ZnTaN2 (P4/mmm)

This crystal was built from MgTaN2 (P4/mmm) by replacing Mg by Zn.

How was it computed?
We optimised the atoms and lattice with plane-wave r2SCAN in our DFT code, keeping the symmetry. For comparison we relaxed it with PBEsol (our DFT code).

Computing times, on virtual CPUs of a shared AMD EPYC server
Method | k-points | One run
r2SCAN (our DFT code) | 13×13×9 | 28 s on 1 CPU
r2SCAN (VASP) | 13×13×9 | not given
PBEsol (our DFT code) | 13×13×9 | 17 s on 1 CPU
TPSS (VASP) | 13×13×9 | not given
rMS-RPBEl (VASP) | 13×13×9 | not given
HSE06 (our DFT code) | 11×11×7 | 38 s on 2 CPUs
RPA@r2SCAN (VASP) | n/a | not given
One run is the wall time to compute the 4-atom cell from scratch, at fixed geometry with those k-points, plus any analysis of its bands, orbitals and charges, which differs between methods. The RPA's time for a cell covers about twenty starts of its program, on the primitive cell and several k-meshes, which count as one run.

The plasma energy is the unscreened one, from the bands' slopes on the Fermi surface, which was sampled on a fine grid of its own, and not on the k-mesh. It is not the plasmon's energy, which is shifted by transitions between bands. Among metals that have been measured, Drude fits to optical data mostly come within 10% of such values for simple and noble metals. They are up to about 40% lower for transition metals and their compounds, and lower still for strongly correlated ones. The mean over directions is a root mean square. Spin-orbit coupling can matter with Ta: in tests on metals with 5d elements, it lowered the plasma energy by 5% typically and 17% at most. The product ρλ of resistivity and mean free path follows from the Fermi surface alone, which was sampled on a fine grid of its own, and not on the k-mesh. It assumes one mean free path λ for all electrons, and gives neither ρ nor λ by itself. The smaller it is, the less resistivity a thin film's or wire's surfaces add. As a guide to real films it is rough: among metals that have been measured, fits to resistivity against thickness match it for some, and are larger for most, at times tenfold. The mean over directions is a harmonic one. Spin-orbit coupling can matter with Ta: in tests on W and Pt, it raised ρλ by 10 to 25%.

Where are the atoms?
data_ZnTaN2
_symmetry_space_group_name_H-M 'P4/mmm'
_symmetry_Int_Tables_number 123
_cell_length_a 3.084
_cell_length_b 3.084
_cell_length_c 4.314
_cell_angle_alpha 90
_cell_angle_beta 90
_cell_angle_gamma 90
loop_
_atom_site_label
_atom_site_fract_x
_atom_site_fract_y
_atom_site_fract_z
N1 0 0 0.5
N2 0.5 0.5 0
Zn1 0 0 0
Ta1 0.5 0.5 0.5

What does the calculation predict?
Property | Method and value
Formation energy (eV/atom) | r2SCAN gives −0.610, PBEsol gives −0.572
Volume per atom (Å³) | r2SCAN gives 10.25, PBEsol gives 10.14
Drude plasma energy (mean over directions), in eV | r2SCAN gives 6.31, PBEsol gives 6.34
Resistivity times mean free path, ρλ (mean over directions), in 10⁻¹⁶ Ω m² | r2SCAN gives 11.4, PBEsol gives 11.1

It has no band gap in r2SCAN, and the states at the Fermi level are mainly Ta d. It has none in HSE06 either. rMS-RPBEl in the program VASP disagrees on the formation energy, giving −0.249 eV/atom. Local-orbital PBEsol in the program SIESTA disagrees on the formation energy, giving −0.906 eV/atom.

What is known of its stability?
At 0 K, PBEsol finds an imaginary vibration in a supercell of 600 atoms, which may only come from too few k-points, though local-orbital PBEsol in the program SIESTA finds no imaginary vibration at the zone centre. The RPA's numerical error is about 5 meV per atom in a crystal with a clear gap and 15 in one without, or at times three times that, so it doesn't resolve smaller differences. In RPA@r2SCAN (VASP), at the r2SCAN geometry, this crystal's formation energy from the elements is −0.558 eV/atom.